Relaxed structures: Pb7S2Se2Te3

In Pb7S2Se2Te3, every Pb atom was replaced by Ge, Cd or Sn. Each began in the structure of Pb7S2Se2Te3, and the atoms and the lattice relaxed within its symmetry.

Pb7S2Se2Te3 (C2/m), relaxed in optPBE-vdW (VASP):
{"group": "C2/m", "cell": {"a": 19.624, "b": 4.466, "c": 10.963, "beta": 111.92}, "sites": [["Pb", "2a", 0, 0, 0], ["Pb", "4i", 0.0724, 0.5, 0.7348], ["Pb", "4i", 0.1404, 0, 0.417], ["Pb", "4i", 0.2092, 0.5, 0.1222], ["S", "4i", 0.1393, 0, 0.9295], ["Se", "4i", 0.0752, 0.5, 0.2059], ["Te", "2c", 0, 0, 0.5], ["Te", "4i", 0.2118, 0.5, 0.6489]]}

Pb7S2Se2Te3 (C2/m), relaxed in LDA (VASP):
{"group": "C2/m", "cell": {"a": 19.001, "b": 4.336, "c": 10.603, "beta": 111.9}, "sites": [["Pb", "2a", 0, 0, 0], ["Pb", "4i", 0.0708, 0.5, 0.7357], ["Pb", "4i", 0.1406, 0, 0.4156], ["Pb", "4i", 0.2114, 0.5, 0.1214], ["S", "4i", 0.1393, 0, 0.9291], ["Se", "4i", 0.0761, 0.5, 0.2053], ["Te", "2c", 0, 0, 0.5], ["Te", "4i", 0.2109, 0.5, 0.6489]]}

Pb7S2Se2Te3 (C2/m), relaxed in r2SCAN0 (our DFT code):
{"group": "C2/m", "cell": {"a": 19.441, "b": 4.403, "c": 10.788, "beta": 111.74}, "sites": [["Pb", "2a", 0, 0, 0], ["Pb", "4i", 0.0738, 0.5, 0.7343], ["Pb", "4i", 0.1405, 0, 0.419], ["Pb", "4i", 0.205, 0.5, 0.1208], ["S", "4i", 0.1371, 0, 0.9294], ["Se", "4i", 0.0759, 0.5, 0.2063], ["Te", "2c", 0, 0, 0.5], ["Te", "4i", 0.2123, 0.5, 0.6499]]}

Pb7S2Se2Te3 (C2/m), relaxed in HSE06 (our DFT code):
{"group": "C2/m", "cell": {"a": 19.431, "b": 4.41, "c": 10.826, "beta": 111.87}, "sites": [["Pb", "2a", 0, 0, 0], ["Pb", "4i", 0.0732, 0.5, 0.7345], ["Pb", "4i", 0.1405, 0, 0.4182], ["Pb", "4i", 0.2068, 0.5, 0.1217], ["S", "4i", 0.1382, 0, 0.9296], ["Se", "4i", 0.0754, 0.5, 0.2064], ["Te", "2c", 0, 0, 0.5], ["Te", "4i", 0.2121, 0.5, 0.6491]]}

Pb7S2Se2Te3 (C2/m), relaxed in optB88-vdW (CP2K):
{"group": "C2/m", "cell": {"a": 19.762, "b": 4.498, "c": 11.024, "beta": 111.89}, "sites": [["Pb", "2a", 0, 0, 0], ["Pb", "4i", 0.0726, 0.5, 0.7345], ["Pb", "4i", 0.1402, 0, 0.4169], ["Pb", "4i", 0.2091, 0.5, 0.1227], ["S", "4i", 0.1392, 0, 0.9292], ["Se", "4i", 0.0755, 0.5, 0.2061], ["Te", "2c", 0, 0, 0.5], ["Te", "4i", 0.2118, 0.5, 0.6488]]}

Ge7S2Se2Te3 (C2/m), unstable to distortion according to a learned potential, relaxed in PBEsol (our DFT code):
{"group": "C2/m", "cell": {"a": 17.622, "b": 3.988, "c": 9.711, "beta": 111.75}, "sites": [["Ge", "2a", 0, 0, 0], ["Ge", "4i", 0.073, 0.5, 0.7354], ["Ge", "4i", 0.1424, 0, 0.4229], ["Ge", "4i", 0.2008, 0.5, 0.1157], ["S", "4i", 0.1344, 0, 0.9281], ["Se", "4i", 0.0757, 0.5, 0.2072], ["Te", "2c", 0, 0, 0.5], ["Te", "4i", 0.2133, 0.5, 0.6532]]}

Ge7S2Se2Te3 (C2/m), unstable to distortion according to a learned potential, relaxed in HSE06 (our DFT code):
{"group": "C2/m", "cell": {"a": 18.019, "b": 4.022, "c": 9.834, "beta": 111.6}, "sites": [["Ge", "2a", 0, 0, 0], ["Ge", "4i", 0.0738, 0.5, 0.7316], ["Ge", "4i", 0.145, 0, 0.4318], ["Ge", "4i", 0.1894, 0.5, 0.1098], ["S", "4i", 0.1308, 0, 0.9288], ["Se", "4i", 0.0743, 0.5, 0.2064], ["Te", "2c", 0, 0, 0.5], ["Te", "4i", 0.2132, 0.5, 0.6526]]}

Ge7S2Se2Te3 (C2/m), unstable to distortion according to a learned potential, relaxed in optB88-vdW (CP2K):
{"group": "C2/m", "cell": {"a": 18.302, "b": 4.118, "c": 10.032, "beta": 111.59}, "sites": [["Ge", "2a", 0, 0, 0], ["Ge", "4i", 0.0746, 0.5, 0.7333], ["Ge", "4i", 0.1431, 0, 0.4273], ["Ge", "4i", 0.1952, 0.5, 0.1129], ["S", "4i", 0.1336, 0, 0.9287], ["Se", "4i", 0.0757, 0.5, 0.2064], ["Te", "2c", 0, 0, 0.5], ["Te", "4i", 0.2126, 0.5, 0.6526]]}

Cd7S2Se2Te3 (C2/m), unstable to distortion according to a learned potential, relaxed in HSE06 (our DFT code):
{"group": "C2/m", "cell": {"a": 18.016, "b": 4.06, "c": 10.129, "beta": 112.34}, "sites": [["Cd", "2a", 0, 0, 0], ["Cd", "4i", 0.0741, 0.5, 0.7375], ["Cd", "4i", 0.1373, 0, 0.4107], ["Cd", "4i", 0.2151, 0.5, 0.1197], ["S", "4i", 0.1462, 0, 0.9377], ["Se", "4i", 0.0616, 0.5, 0.2022], ["Te", "2c", 0, 0, 0.5], ["Te", "4i", 0.2177, 0.5, 0.6514]]}

Cd7S2Se2Te3 (C2/m), unstable to distortion according to a learned potential, relaxed in optB88-vdW (CP2K):
{"group": "C2/m", "cell": {"a": 18.258, "b": 4.09, "c": 10.31, "beta": 112.16}, "sites": [["Cd", "2a", 0, 0, 0], ["Cd", "4i", 0.0738, 0.5, 0.7394], ["Cd", "4i", 0.1378, 0, 0.4108], ["Cd", "4i", 0.2129, 0.5, 0.1184], ["S", "4i", 0.1457, 0, 0.9363], ["Se", "4i", 0.0635, 0.5, 0.202], ["Te", "2c", 0, 0, 0.5], ["Te", "4i", 0.2169, 0.5, 0.6522]]}

Sn7S2Se2Te3 (C2/m), relaxed in optPBE-vdW (VASP):
{"group": "C2/m", "cell": {"a": 19.291, "b": 4.368, "c": 10.664, "beta": 111.68}, "sites": [["S", "4i", 0.1356, 0, 0.9285], ["Se", "4i", 0.0769, 0.5, 0.2067], ["Sn", "2a", 0, 0, 0], ["Sn", "4i", 0.0735, 0.5, 0.7351], ["Sn", "4i", 0.141, 0, 0.4197], ["Sn", "4i", 0.2042, 0.5, 0.1184], ["Te", "2c", 0, 0, 0.5], ["Te", "4i", 0.2123, 0.5, 0.6512]]}

Sn7S2Se2Te3 (C2/m), relaxed in LDA (VASP):
{"group": "C2/m", "cell": {"a": 18.6, "b": 4.238, "c": 10.272, "beta": 111.61}, "sites": [["S", "4i", 0.1366, 0, 0.9276], ["Se", "4i", 0.0778, 0.5, 0.2057], ["Sn", "2a", 0, 0, 0], ["Sn", "4i", 0.071, 0.5, 0.7366], ["Sn", "4i", 0.141, 0, 0.4168], ["Sn", "4i", 0.2094, 0.5, 0.1179], ["Te", "2c", 0, 0, 0.5], ["Te", "4i", 0.2114, 0.5, 0.6516]]}

Sn7S2Se2Te3 (C2/m), relaxed in r2SCAN0 (our DFT code):
{"group": "C2/m", "cell": {"a": 19.214, "b": 4.307, "c": 10.475, "beta": 111.47}, "sites": [["S", "4i", 0.1308, 0, 0.9277], ["Se", "4i", 0.0786, 0.5, 0.2061], ["Sn", "2a", 0, 0, 0], ["Sn", "4i", 0.075, 0.5, 0.7326], ["Sn", "4i", 0.1426, 0, 0.4245], ["Sn", "4i", 0.1964, 0.5, 0.112], ["Te", "2c", 0, 0, 0.5], ["Te", "4i", 0.2124, 0.5, 0.6524]]}

Sn7S2Se2Te3 (C2/m), relaxed in HSE06 (our DFT code):
{"group": "C2/m", "cell": {"a": 19.085, "b": 4.303, "c": 10.487, "beta": 111.57}, "sites": [["S", "4i", 0.1335, 0, 0.9282], ["Se", "4i", 0.0776, 0.5, 0.207], ["Sn", "2a", 0, 0, 0], ["Sn", "4i", 0.0739, 0.5, 0.7347], ["Sn", "4i", 0.1416, 0, 0.4215], ["Sn", "4i", 0.2013, 0.5, 0.1164], ["Te", "2c", 0, 0, 0.5], ["Te", "4i", 0.2126, 0.5, 0.6522]]}

Sn7S2Se2Te3 (C2/m), relaxed in optB88-vdW (CP2K):
{"group": "C2/m", "cell": {"a": 19.402, "b": 4.401, "c": 10.72, "beta": 111.68}, "sites": [["S", "4i", 0.1361, 0, 0.9282], ["Se", "4i", 0.0773, 0.5, 0.2069], ["Sn", "2a", 0, 0, 0], ["Sn", "4i", 0.0738, 0.5, 0.7342], ["Sn", "4i", 0.1408, 0, 0.42], ["Sn", "4i", 0.2053, 0.5, 0.1198], ["Te", "2c", 0, 0, 0.5], ["Te", "4i", 0.2122, 0.5, 0.651]]}

Sn7S2Se2Te3 (C2/m), held on the lattice of Pb7S2Se2Te3, relaxed in HSE06 (our DFT code):
{"group": "C2/m", "cell": {"a": 19.432, "b": 4.41, "c": 10.823, "beta": 111.86}, "sites": [["S", "4i", 0.1313, 0, 0.9307], ["Se", "4i", 0.0751, 0.5, 0.2055], ["Sn", "2a", 0, 0, 0], ["Sn", "4i", 0.0746, 0.5, 0.732], ["Sn", "4i", 0.1438, 0, 0.4286], ["Sn", "4i", 0.1912, 0.5, 0.112], ["Te", "2c", 0, 0, 0.5], ["Te", "4i", 0.2121, 0.5, 0.6486]]}

Sn7S2Se2Te3 (C2/m), held on the lattice of Pb7S2Se2Te3, relaxed in optB88-vdW (CP2K):
{"group": "C2/m", "cell": {"a": 19.762, "b": 4.498, "c": 11.02, "beta": 111.88}, "sites": [["S", "4i", 0.1341, 0, 0.9299], ["Se", "4i", 0.0768, 0.5, 0.2065], ["Sn", "2a", 0, 0, 0], ["Sn", "4i", 0.0756, 0.5, 0.7331], ["Sn", "4i", 0.1417, 0, 0.4246], ["Sn", "4i", 0.1981, 0.5, 0.1171], ["Te", "2c", 0, 0, 0.5], ["Te", "4i", 0.212, 0.5, 0.6496]]}
